Relaxed structures: MgSe

In MgSe, one Mg atom in 27 was replaced by Si or Ta. All runs used one cell of 54 atoms, in which the atoms and the lattice relaxed.

Si substituting for Mg in MgSe (Fm-3m), 1 in 27, relaxed in HSE06 (VASP):
{"group": "Fm-3m", "cell": {"a": 16.375}, "sites": [["Mg", "24e", 0, 0, 0.3338], ["Mg", "32f", 0.1668, 0.1668, 0.3332], ["Mg", "48h", 0, 0.1667, 0.1667], ["Se", "4b", 0, 0, 0.5], ["Se", "24e", 0, 0, 0.1666], ["Se", "32f", 0.1667, 0.1667, 0.1667], ["Se", "48i", 0, 0.1668, 0.3332], ["Si", "4a", 0, 0, 0]]}

Si substituting for Mg in MgSe (Fm-3m), 1 in 27, relaxed in PBEsol (VASP):
{"group": "Fm-3m", "cell": {"a": 16.348}, "sites": [["Mg", "24e", 0, 0, 0.3338], ["Mg", "32f", 0.1668, 0.1668, 0.3332], ["Mg", "48h", 0, 0.1667, 0.1667], ["Se", "4b", 0, 0, 0.5], ["Se", "24e", 0, 0, 0.1658], ["Se", "32f", 0.1667, 0.1667, 0.1667], ["Se", "48i", 0, 0.1668, 0.3332], ["Si", "4a", 0, 0, 0]]}

Si substituting for Mg in MgSe (Fm-3m), 1 in 27, relaxed in r2SCAN (VASP):
{"group": "Fm-3m", "cell": {"a": 16.403}, "sites": [["Mg", "24e", 0, 0, 0.334], ["Mg", "32f", 0.1668, 0.1668, 0.3332], ["Mg", "48h", 0, 0.1667, 0.1667], ["Se", "4b", 0, 0, 0.5], ["Se", "24e", 0, 0, 0.1671], ["Se", "32f", 0.1667, 0.1667, 0.1667], ["Se", "48i", 0, 0.1668, 0.3332], ["Si", "4a", 0, 0, 0]]}

Ta substituting for Mg in MgSe (Fm-3m), 1 in 27, spin-polarized, relaxed in HSE06 (VASP):
{"group": "Fm-3m", "cell": {"a": 16.364}, "sites": [["Mg", "24e", 0, 0, 0.3338], ["Mg", "32f", 0.1667, 0.1667, 0.3333], ["Mg", "48h", 0, 0.1664, 0.1664], ["Se", "4b", 0, 0, 0.5], ["Se", "24e", 0, 0, 0.1658], ["Se", "32f", 0.1666, 0.1666, 0.1666], ["Se", "48i", 0, 0.1665, 0.3335], ["Ta", "4a", 0, 0, 0]]}

Ta substituting for Mg in MgSe (Fm-3m), 1 in 27, spin-polarized, relaxed in PBEsol (VASP):
{"group": "Fm-3m", "cell": {"a": 16.348}, "sites": [["Mg", "24e", 0, 0, 0.3343], ["Mg", "32f", 0.1669, 0.1669, 0.3331], ["Mg", "48h", 0, 0.1672, 0.1672], ["Se", "4b", 0, 0, 0.5], ["Se", "24e", 0, 0, 0.1634], ["Se", "32f", 0.1664, 0.1664, 0.1664], ["Se", "48i", 0, 0.1664, 0.3336], ["Ta", "4a", 0, 0, 0]]}

Ta substituting for Mg in MgSe (Fm-3m), 1 in 27, spin-polarized, relaxed in r2SCAN (VASP):
{"group": "Fm-3m", "cell": {"a": 16.392}, "sites": [["Mg", "24e", 0, 0, 0.3339], ["Mg", "32f", 0.1667, 0.1667, 0.3333], ["Mg", "48h", 0, 0.1665, 0.1665], ["Se", "4b", 0, 0, 0.5], ["Se", "24e", 0, 0, 0.1662], ["Se", "32f", 0.1666, 0.1666, 0.1666], ["Se", "48i", 0, 0.1665, 0.3335], ["Ta", "4a", 0, 0, 0]]}
